Crystal record: Ta3PdAu2 (P4/mmm)

This crystal was derived from Ta3RhPt2 (P4/mmm) by replacing Rh by Pd, then replacing Pt by Au.

How was it computed?
Structure relaxed by r2SCAN in our DFT code. Relaxed separately: the hybrid HSE06 (our DFT code), PBEsol (our DFT code) and the machine-learned potential MACE-MPA-0.

Computing times, on virtual CPUs of a shared AMD EPYC server
Method | k-points | One run
r2SCAN (our DFT code) | 13×13×3 | 52 s on 1 CPU
r2SCAN (VASP) | 13×13×3 | not given
PBEsol (our DFT code) | 13×13×3 | 30 s on 1 CPU
r2SCAN (our DFT code, second run) | 13×13×3 | 26 s on 1 CPU
HSE06 (our DFT code) | 11×11×3 | 70 s on 6 CPUs
MACE-MPA-0 | n/a | under 1 s on 1 CPU
PBEsol+DMFT (w2dynamics) | 16×16×4 | not given
One run is the wall time to compute the 6-atom cell from scratch, at fixed geometry with those k-points, plus any analysis of its bands, orbitals and charges, which differs between methods. DMFT's k-points and times are for primitive cells, which can have fewer atoms, and one run covers its bands and all the iterations of its loop.

HSE06 tends to make a metal's bands too wide and its moments too large, so a GGA is often nearer to measurement. The density of states is a broadened average over interpolated bands, and can be 20% or more from the value at the Fermi level itself.

Where are the atoms?
The crystal is tetragonal (P4/mmm). Its primitive cell in extended XYZ format, in Å:
6
Lattice="2.8443 0 0 0 2.8443 0 0 0 12.5051" pbc="T T T"
Pd 1.422 1.422 6.253
Ta 0 0 0
Ta 0 0 4.237
Ta 0 0 8.268
Au 1.422 1.422 2.111
Au 1.422 1.422 10.394

What does the calculation predict?
Property | r2SCAN | HSE06 | PBEsol | MACE-MPA-0
Formation energy (eV/atom) | −0.117 | −0.122 | −0.160 | −0.109
Volume per atom (Å³) | 16.86 | 16.87 | 16.55 | 17.08
Bulk modulus (GPa) | n/a | n/a | 220 | 213
Density of states at E_F (states/eV per atom) | 0.61 | 0.49 | 0.67 | n/a
Shear modulus (GPa) | n/a | n/a | 85 | 70
Debye temperature from elasticity (K) | n/a | n/a | 289 | 264
Highest phonon at Γ (cm⁻¹) | n/a | 176 | 180 | 154

It has no band gap in r2SCAN. It has none in HSE06 either. The force field EAM has no result, as it relaxes the crystal to another structure. Dynamical mean-field theory (PBEsol+DMFT in w2dynamics; U = 5.1 eV and J = 0.7 eV on Pd d) describes the paramagnet at 600 K. Such results depend on U and J. The paramagnet is a Fermi liquid. It has a mass enhancement of 1.0 and no large unscreened d moment.

What is known of its stability?
At 0 K, PBEsol finds no imaginary vibration at the zone centre.